Relaxed structures: IrCoAl4

In IrCoAl4, every Ir atom was replaced by Rh or Pt. Each began in the structure of IrCoAl4, and the atoms and the lattice relaxed within its symmetry.

IrCoAl4 (P4/mmm), relaxed in LDA (GPAW):
{"group": "P4/mmm", "cell": {"a": 4.146, "c": 5.382}, "sites": [["Al", "4i", 0, 0.5, 0.2598], ["Co", "1b", 0, 0, 0.5], ["Ir", "1a", 0, 0, 0]]}

IrCoAl4 (P4/mmm), relaxed in r2SCAN (VASP):
{"group": "P4/mmm", "cell": {"a": 4.181, "c": 5.422}, "sites": [["Al", "4i", 0, 0.5, 0.2594], ["Co", "1b", 0, 0, 0.5], ["Ir", "1a", 0, 0, 0]]}

RhCoAl4 (P4/mmm), relaxed in LDA (GPAW):
{"group": "P4/mmm", "cell": {"a": 4.122, "c": 5.387}, "sites": [["Al", "4i", 0, 0.5, 0.2601], ["Co", "1b", 0, 0, 0.5], ["Rh", "1a", 0, 0, 0]]}

PtCoAl4 (P4/mmm), unstable to distortion according to a learned potential, relaxed in LDA (GPAW):
{"group": "P4/mmm", "cell": {"a": 4.167, "c": 5.404}, "sites": [["Al", "4i", 0, 0.5, 0.2642], ["Co", "1b", 0, 0, 0.5], ["Pt", "1a", 0, 0, 0]]}

PtCoAl4 (P4/mmm), unstable to distortion according to a learned potential, relaxed in r2SCAN (VASP):
{"group": "P4/mmm", "cell": {"a": 4.204, "c": 5.44}, "sites": [["Al", "4i", 0, 0.5, 0.264], ["Co", "1b", 0, 0, 0.5], ["Pt", "1a", 0, 0, 0]]}
